La4Al3GaO12 (R-3)

La4Al3GaO12 was built from LaGaO3 (R3c) by replacing 75% of the Ga by Al in an ordered pattern.

How was it computed?
PBEsol: plane-wave DFT (Quantum ESPRESSO), gave the structure
MACE-MPA-0: machine-learned potential, relaxed for itself
PBE+D3(BJ): plane-wave DFT (VASP), at the PBEsol geometry

Computing times, on virtual CPUs of a shared server
Method | k-points | One run
PBEsol (Quantum ESPRESSO) | 5×5×5 | 4.3 min on 8 CPUs
PBE+D3(BJ) (VASP) | 5×5×5 | not given
MACE-MPA-0 | n/a | under 1 s on 1 CPU
One run is the wall time to compute the 20-atom cell from scratch, at fixed geometry with those k-points, plus any analysis of its bands, orbitals and charges, which differs between methods.

Where are the atoms?
Trigonal, R-3 (No. 148, hexagonal axes), with a = 5.399 Å, c = 26.241 Å
O 18f (0.1236, 0.3334, 0.2079), 18f (0.3398, 0.1224, 0.0428)
Al 6c (0, 0, 0.2488), 3b (0, 0, 1/2)
Ga 3a (0, 0, 0)
La 6c (0, 0, 0.1252), 6c (0, 0, 0.3752)

What does the calculation predict?
Property | PBEsol | MACE-MPA-0 | PBE+D3(BJ)
Band gap (eV) | 4.13 | n/a | 4.19
Formation energy (eV/atom) | −3.252 | −3.305 | n/a
Volume per atom (Å³) | 11.04 | 11.41 | n/a
Bulk modulus (GPa) | n/a | 185 | n/a
Harmonic-mean electron mass (m_e) | 0.994 | n/a | 1.125

In PBEsol the gap is indirect; the valence edge is mainly O p; the conduction edge is mainly La d. The hybrid HSE06@PBE in the program GPAW has no result, as it didn't converge within the allowed steps.

What is known of its stability?
At 0 K, MACE-MPA-0 finds no imaginary vibration in a supercell of 80 atoms. Its PBEsol energy of mixing from LaGaO3 and LaAlO3 in the R-3c structure is +4 meV/atom.